Relaxed structures: Ti2CN

One point defect at a time was put into Ti2CN: C vacancy; C-on-N antisite; O interstitial. The perfect cell has 28 atoms. Its lattice was held, and the atoms relaxed.

A neutral C-on-N antisite in Ti2CN (R-3m), 28-atom cell, relaxed in LDA (Quantum ESPRESSO):
{"group": "R-3", "cell": {"a": 7.885, "c": 14.635}, "sites": [["C", "3a", 0, 0, 0], ["C", "3b", 0, 0, 0.5], ["C", "18f", 0.0483, 0.2384, 0.1667], ["N", "18f", 0.0469, 0.2372, 0.6668], ["Ti", "6c", 0, 0, 0.2496], ["Ti", "18f", 0.0478, 0.2382, 0.4171], ["Ti", "18f", 0.0482, 0.2387, 0.9168]]}

A neutral O interstitial in Ti2CN (R-3m), 28-atom cell, relaxed in LDA (Quantum ESPRESSO):
29
Lattice="-4.4703 0.8603 4.8785 2.9802 3.4412 4.8785 -1.4901 4.3015 -4.8785" pbc="T T T"
Ti -1.525 4.384 -1.243
C -3.042 5.173 -0.029
C -0.046 5.183 -0.027
C -1.554 2.793 0.056
Ti -3.064 3.519 1.205
Ti -0.002 3.495 1.21
Ti -4.547 6.018 1.178
Ti -1.565 6.03 1.173
Ti 1.46 5.996 1.193
Ti -1.54 0.772 1.32
N 1.468 4.264 2.317
N -3.012 1.712 2.405
N -0.053 1.738 2.403
N -4.529 4.309 2.427
N -1.556 4.323 2.404
N -3.042 6.885 2.413
N -0.06 6.873 2.434
Ti -4.366 2.574 3.529
Ti 1.449 2.55 3.62
Ti -1.524 2.569 3.646
Ti -3.049 5.166 3.63
Ti -0.208 5.176 3.567
Ti -1.559 7.731 3.659
O 1.449 5.006 4.469
C -3.035 3.445 4.836
C -1.55 6.022 4.844
C -0.105 3.385 4.864
C -2.972 8.541 4.868
Ti -1.534 4.275 6.033
